Relaxed structures: Nb6VPt

Films of Nb6VPt with (100) faces were cut to different thicknesses. Each has the bulk's composition, and bare surfaces. Indices refer to the conventional cell of the ordered crystal (I4/mmm). On the tetragonal axes of the simpler crystal in which V and Pt aren't told apart, (100) is of the type {110}. The in-plane lattice was held at the bulk's, and all atoms relaxed.

Nb6VPt (I4/mmm), relaxed in PBEsol:
{"group": "I4/mmm", "cell": {"a": 4.562, "c": 12.801}, "sites": [["Nb", "4e", 0, 0, 0.2454], ["Nb", "8g", 0, 0.5, 0.1238], ["Pt", "2b", 0, 0, 0.5], ["V", "2a", 0, 0, 0]]}

The (100) surface of Nb6VPt (I4/mmm), 4.6 Å film, relaxed in r2SCAN:
16
Lattice="12.9217 0 0 0 4.5964 0 0 0 15.2806" pbc="T T F"
Nb 1.554 0 6.55
Nb 4.798 0 6.55
Nb 8.124 0 6.55
Nb 11.368 0 6.55
Pt 0 2.298 6.644
Nb 3.262 2.298 6.569
Nb 9.66 2.298 6.569
V 6.461 2.298 6.789
V 0 0 8.491
Pt 6.461 0 8.637
Nb 3.199 0 8.711
Nb 9.722 0 8.711
Nb 1.663 2.298 8.73
Nb 4.907 2.298 8.73
Nb 8.015 2.298 8.73
Nb 11.259 2.298 8.73

The (100) surface of Nb6VPt (I4/mmm), 4.6 Å film, relaxed in PBEsol:
16
Lattice="12.8 0 0 0 4.5618 0 0 0 15.2806" pbc="T T F"
Nb 1.545 0 6.568
Nb 4.75 0 6.564
Nb 8.05 0 6.564
Nb 11.255 0 6.568
Pt 0 2.281 6.636
Nb 3.218 2.281 6.57
Nb 9.582 2.281 6.57
V 6.4 2.281 6.792
V 0 0 8.489
Pt 6.4 0 8.645
Nb 3.182 0 8.711
Nb 9.618 0 8.711
Nb 1.65 2.281 8.716
Nb 4.855 2.281 8.713
Nb 7.944 2.281 8.713
Nb 11.15 2.281 8.716

The (100) surface of Nb6VPt (I4/mmm), 6.8 Å film, relaxed in r2SCAN:
24
Lattice="12.9217 0 0 0 4.5964 0 0 0 17.5613" pbc="T T F"
Nb 4.858 0 6.487
Nb 8.063 0 6.487
Nb 3.327 2.298 6.481
Nb 9.595 2.298 6.481
Nb 1.581 0 6.571
Nb 11.341 0 6.571
V 6.461 2.298 6.644
Pt 0 2.298 6.679
V 0 0 8.781
Nb 3.204 0 8.781
Pt 6.461 0 8.781
Nb 9.717 0 8.781
Nb 1.646 2.298 8.781
Nb 4.873 2.298 8.781
Nb 8.048 2.298 8.781
Nb 11.276 2.298 8.781
Pt 0 2.298 10.882
V 6.461 2.298 10.918
Nb 1.581 0 10.991
Nb 11.341 0 10.991
Nb 4.858 0 11.074
Nb 8.063 0 11.074
Nb 3.327 2.298 11.08
Nb 9.595 2.298 11.08

The (100) surface of Nb6VPt (I4/mmm), 6.8 Å film, relaxed in PBEsol:
24
Lattice="12.8 0 0 0 4.5618 0 0 0 17.5613" pbc="T T F"
Nb 4.81 0 6.512
Nb 7.99 0 6.512
Nb 3.284 2.281 6.495
Nb 9.516 2.281 6.495
Nb 1.57 0 6.586
Nb 11.23 0 6.586
Pt 0 2.281 6.678
V 6.4 2.281 6.665
V 0 0 8.781
Nb 3.175 0 8.781
Pt 6.4 0 8.781
Nb 9.625 0 8.781
Nb 1.626 2.281 8.781
Nb 4.821 2.281 8.781
Nb 7.979 2.281 8.781
Nb 11.174 2.281 8.781
Pt 0 2.281 10.883
V 6.4 2.281 10.896
Nb 1.57 0 10.976
Nb 4.81 0 11.05
Nb 7.99 0 11.05
Nb 11.23 0 10.976
Nb 3.284 2.281 11.066
Nb 9.516 2.281 11.066

The (100) surface of Nb6VPt (I4/mmm), 9.1 Å film, relaxed in r2SCAN:
32
Lattice="12.9217 0 0 0 4.5964 0 0 0 19.8419" pbc="T T F"
Nb 1.575 0 6.549
Nb 4.869 0 6.514
Nb 8.053 0 6.514
Nb 11.347 0 6.549
Nb 3.321 2.298 6.512
Nb 9.6 2.298 6.512
Pt 0 2.298 6.615
V 6.461 2.298 6.718
V 0 0 8.704
Nb 1.623 2.298 8.715
Nb 11.299 2.298 8.715
Nb 3.198 0 8.758
Pt 6.461 0 8.816
Nb 9.724 0 8.758
Nb 4.865 2.298 8.813
Nb 8.057 2.298 8.813
Nb 1.596 0 11.029
Nb 11.326 0 11.029
Pt 0 2.298 11.026
Nb 4.838 0 11.127
Nb 8.084 0 11.127
Nb 3.263 2.298 11.084
V 6.461 2.298 11.138
Nb 9.659 2.298 11.084
V 0 0 13.124
Pt 6.461 0 13.227
Nb 3.139 0 13.33
Nb 9.782 0 13.33
Nb 1.592 2.298 13.328
Nb 4.886 2.298 13.293
Nb 8.035 2.298 13.293
Nb 11.329 2.298 13.328

The (100) surface of Nb6VPt (I4/mmm), 9.1 Å film, relaxed in PBEsol:
32
Lattice="12.8 0 0 0 4.5618 0 0 0 19.8419" pbc="T T F"
Nb 4.819 0 6.544
Nb 7.981 0 6.544
Nb 3.274 2.281 6.528
Nb 9.526 2.281 6.528
Nb 1.562 0 6.574
Nb 11.238 0 6.574
Pt 0 2.281 6.626
V 6.4 2.281 6.737
V 0 0 8.717
Nb 1.604 2.281 8.731
Nb 11.196 2.281 8.731
Nb 3.167 0 8.767
Pt 6.4 0 8.812
Nb 9.633 0 8.767
Nb 4.812 2.281 8.816
Nb 7.988 2.281 8.816
Nb 1.588 0 11.026
Nb 11.212 0 11.026
Pt 0 2.281 11.029
Nb 4.796 0 11.111
Nb 8.004 0 11.111
Nb 3.233 2.281 11.075
V 6.4 2.281 11.125
Nb 9.567 2.281 11.075
V 0 0 13.105
Pt 6.4 0 13.216
Nb 3.126 0 13.314
Nb 9.674 0 13.314
Nb 1.581 2.281 13.298
Nb 4.838 2.281 13.268
Nb 7.962 2.281 13.268
Nb 11.219 2.281 13.298

The (100) surface of Nb6VPt (I4/mmm), 11.4 Å film, relaxed in r2SCAN:
40
Lattice="12.9217 0 0 0 4.5964 0 0 0 22.1226" pbc="T T F"
Nb 4.864 0 6.466
Nb 8.058 0 6.466
Nb 3.326 2.298 6.493
Nb 9.595 2.298 6.493
Nb 1.577 0 6.574
Nb 11.344 0 6.574
Pt 0 2.298 6.645
V 6.461 2.298 6.65
Nb 3.195 0 8.746
Nb 9.726 0 8.746
Nb 1.621 2.298 8.749
Nb 11.301 2.298 8.749
V 0 0 8.762
Pt 6.461 0 8.751
Nb 4.87 2.298 8.778
Nb 8.051 2.298 8.778
Nb 1.603 0 11.061
Nb 4.867 0 11.061
Nb 8.054 0 11.061
Nb 11.319 0 11.061
Pt 0 2.298 11.061
Nb 3.305 2.298 11.061
V 6.461 2.298 11.061
Nb 9.617 2.298 11.061
Nb 4.87 2.298 13.344
Nb 8.051 2.298 13.344
V 0 0 13.361
Nb 3.195 0 13.376
Pt 6.461 0 13.372
Nb 9.726 0 13.376
Nb 1.621 2.298 13.374
Nb 11.301 2.298 13.374
Nb 1.577 0 15.549
Nb 11.344 0 15.549
Pt 0 2.298 15.478
V 6.461 2.298 15.473
Nb 3.326 2.298 15.629
Nb 9.595 2.298 15.629
Nb 4.864 0 15.656
Nb 8.058 0 15.656

The (100) surface of Nb6VPt (I4/mmm), 11.4 Å film, relaxed in PBEsol:
40
Lattice="12.8 0 0 0 4.5618 0 0 0 22.1226" pbc="T T F"
Nb 4.815 0 6.511
Nb 7.985 0 6.511
Nb 3.279 2.281 6.522
Nb 9.521 2.281 6.522
Nb 1.564 0 6.601
Nb 11.236 0 6.601
Pt 0 2.281 6.66
V 6.4 2.281 6.682
V 0 0 8.774
Nb 3.165 0 8.764
Pt 6.4 0 8.773
Nb 9.635 0 8.764
Nb 1.603 2.281 8.767
Nb 4.82 2.281 8.793
Nb 7.98 2.281 8.793
Nb 11.197 2.281 8.767
Nb 1.588 0 11.061
Nb 4.818 0 11.061
Nb 7.982 0 11.061
Nb 11.212 0 11.061
Pt 0 2.281 11.061
Nb 3.272 2.281 11.061
V 6.4 2.281 11.061
Nb 9.528 2.281 11.061
V 0 0 13.349
Nb 4.82 2.281 13.33
Nb 7.98 2.281 13.33
Nb 3.165 0 13.358
Pt 6.4 0 13.35
Nb 9.635 0 13.358
Nb 1.603 2.281 13.356
Nb 11.197 2.281 13.356
V 6.4 2.281 15.441
Nb 1.564 0 15.522
Nb 11.236 0 15.522
Pt 0 2.281 15.462
Nb 4.815 0 15.612
Nb 7.985 0 15.612
Nb 3.279 2.281 15.601
Nb 9.521 2.281 15.601
